Relaxed structures: MoSSe

Biaxial strain was applied to MoSSe in the (0001) plane. Positive strain is tensile. The atoms and the rest of the lattice relaxed, so that the only stress is the imposed one.

MoSSe (P63mc), +0.8% biaxial strain in the (0001) plane, relaxed in PBE+D3(BJ) (GPAW):
{"group": "P6_3mc", "cell": {"a": 3.236, "c": 12.32}, "sites": [["Mo", "2b", "1/3", "2/3", 0.2549], ["S", "2b", "1/3", "2/3", 0.8784], ["Se", "2b", "1/3", "2/3", 0.6167]]}

MoSSe (P63mc), +1.6% biaxial strain in the (0001) plane, relaxed in PBE+D3(BJ) (GPAW):
{"group": "P6_3mc", "cell": {"a": 3.262, "c": 12.284}, "sites": [["Mo", "2b", "1/3", "2/3", 0.2549], ["S", "2b", "1/3", "2/3", 0.8781], ["Se", "2b", "1/3", "2/3", 0.617]]}

MoSSe (P63mc), +2.4% biaxial strain in the (0001) plane, relaxed in PBE+D3(BJ) (GPAW):
{"group": "P6_3mc", "cell": {"a": 3.287, "c": 12.25}, "sites": [["Mo", "2b", "1/3", "2/3", 0.2549], ["S", "2b", "1/3", "2/3", 0.8778], ["Se", "2b", "1/3", "2/3", 0.6173]]}

MoSSe (P63mc), +2.4% biaxial strain in the (0001) plane, other dimensions held, relaxed in PBE+D3(BJ) (GPAW):
{"group": "P6_3mc", "cell": {"a": 3.287, "c": 12.356}, "sites": [["Mo", "2b", "1/3", "2/3", 0.2549], ["S", "2b", "1/3", "2/3", 0.8768], ["Se", "2b", "1/3", "2/3", 0.6184]]}
